Relaxed structures: Ba2ZnSeO6

In Ba2ZnSeO6, a fraction x of the Ba atoms was replaced by Sr. Every composition used one cell of 10 atoms with 2 of these sites, and the atoms and the lattice relaxed.

Ba2ZnSeO6 (Fm-3m), relaxed in PBEsol+U (Quantum ESPRESSO):
{"group": "Fm-3m", "cell": {"a": 7.957}, "sites": [["Ba", "8c", 0.25, 0.25, 0.25], ["O", "24e", 0, 0, 0.2685], ["Se", "4b", 0, 0, 0.5], ["Zn", "4a", 0, 0, 0]]}

Ba2ZnSeO6 (Fm-3m), relaxed in BLYP+D3(BJ) (SIESTA):
{"group": "Fm-3m", "cell": {"a": 8.139}, "sites": [["Ba", "8c", 0.25, 0.25, 0.25], ["O", "24e", 0, 0, 0.2616], ["Se", "4b", 0, 0, 0.5], ["Zn", "4a", 0, 0, 0]]}

BaSrZnSeO6 (F-43m), relaxed in r2SCAN (VASP):
{"group": "F-43m", "cell": {"a": 7.87}, "sites": [["Ba", "4d", 0.25, 0.25, 0.75], ["O", "24f", 0, 0, 0.268], ["Se", "4b", 0, 0, 0.5], ["Sr", "4c", 0.25, 0.25, 0.25], ["Zn", "4a", 0, 0, 0]]}

BaSrZnSeO6 (F-43m), relaxed in PBEsol (GPAW):
{"group": "F-43m", "cell": {"a": 7.851}, "sites": [["Ba", "4c", 0.25, 0.25, 0.25], ["O", "24f", 0, 0, 0.2663], ["Se", "4b", 0, 0, 0.5], ["Sr", "4d", 0.25, 0.25, 0.75], ["Zn", "4a", 0, 0, 0]]}

BaSrZnSeO6 (F-43m), relaxed in PBEsol+U (Quantum ESPRESSO):
{"group": "F-43m", "cell": {"a": 7.849}, "sites": [["Ba", "4c", 0.25, 0.25, 0.25], ["O", "24f", 0, 0, 0.2672], ["Se", "4b", 0, 0, 0.5], ["Sr", "4d", 0.25, 0.25, 0.75], ["Zn", "4a", 0, 0, 0]]}

BaSrZnSeO6 (F-43m), relaxed in BEEF-vdW (VASP):
{"group": "F-43m", "cell": {"a": 7.999}, "sites": [["Ba", "4d", 0.25, 0.25, 0.75], ["O", "24f", 0, 0, 0.2676], ["Se", "4b", 0, 0, 0.5], ["Sr", "4c", 0.25, 0.25, 0.25], ["Zn", "4a", 0, 0, 0]]}

BaSrZnSeO6 (F-43m), relaxed in HSEsol (VASP):
{"group": "F-43m", "cell": {"a": 7.781}, "sites": [["Ba", "4d", 0.25, 0.25, 0.75], ["O", "24f", 0, 0, 0.2692], ["Se", "4b", 0, 0, 0.5], ["Sr", "4c", 0.25, 0.25, 0.25], ["Zn", "4a", 0, 0, 0]]}

BaSrZnSeO6 (F-43m), relaxed in BLYP+D3(BJ) (SIESTA):
{"group": "F-43m", "cell": {"a": 8.025}, "sites": [["Ba", "4d", 0.25, 0.25, 0.75], ["O", "24f", 0, 0, 0.2611], ["Se", "4b", 0, 0, 0.5], ["Sr", "4c", 0.25, 0.25, 0.25], ["Zn", "4a", 0, 0, 0]]}

Sr2ZnSeO6 (Fm-3m), unstable to distortion according to a learned potential, relaxed in r2SCAN (VASP):
{"group": "Fm-3m", "cell": {"a": 7.751}, "sites": [["O", "24e", 0, 0, 0.2665], ["Se", "4b", 0, 0, 0.5], ["Sr", "8c", 0.25, 0.25, 0.25], ["Zn", "4a", 0, 0, 0]]}

Sr2ZnSeO6 (Fm-3m), unstable to distortion according to a learned potential, relaxed in PBEsol (GPAW):
{"group": "Fm-3m", "cell": {"a": 7.732}, "sites": [["O", "24e", 0, 0, 0.265], ["Se", "4b", 0, 0, 0.5], ["Sr", "8c", 0.25, 0.25, 0.25], ["Zn", "4a", 0, 0, 0]]}

Sr2ZnSeO6 (Fm-3m), unstable to distortion according to a learned potential, relaxed in PBEsol+U (Quantum ESPRESSO):
{"group": "Fm-3m", "cell": {"a": 7.725}, "sites": [["O", "24e", 0, 0, 0.2659], ["Se", "4b", 0, 0, 0.5], ["Sr", "8c", 0.25, 0.25, 0.25], ["Zn", "4a", 0, 0, 0]]}

Sr2ZnSeO6 (Fm-3m), unstable to distortion according to a learned potential, relaxed in BEEF-vdW (VASP):
{"group": "Fm-3m", "cell": {"a": 7.88}, "sites": [["O", "24e", 0, 0, 0.2663], ["Se", "4b", 0, 0, 0.5], ["Sr", "8c", 0.25, 0.25, 0.25], ["Zn", "4a", 0, 0, 0]]}

Sr2ZnSeO6 (Fm-3m), unstable to distortion according to a learned potential, relaxed in HSEsol (VASP):
{"group": "Fm-3m", "cell": {"a": 7.67}, "sites": [["O", "24e", 0, 0, 0.2678], ["Se", "4b", 0, 0, 0.5], ["Sr", "8c", 0.25, 0.25, 0.25], ["Zn", "4a", 0, 0, 0]]}

Sr2ZnSeO6 (Fm-3m), unstable to distortion according to a learned potential, relaxed in HSE06 (VASP):
{"group": "Fm-3m", "cell": {"a": 7.745}, "sites": [["O", "24e", 0, 0, 0.2686], ["Se", "4b", 0, 0, 0.5], ["Sr", "8c", 0.25, 0.25, 0.25], ["Zn", "4a", 0, 0, 0]]}

Sr2ZnSeO6 (Fm-3m), unstable to distortion according to a learned potential, relaxed in BLYP+D3(BJ) (SIESTA):
{"group": "Fm-3m", "cell": {"a": 7.894}, "sites": [["O", "24e", 0, 0, 0.2605], ["Se", "4b", 0, 0, 0.5], ["Sr", "8c", 0.25, 0.25, 0.25], ["Zn", "4a", 0, 0, 0]]}
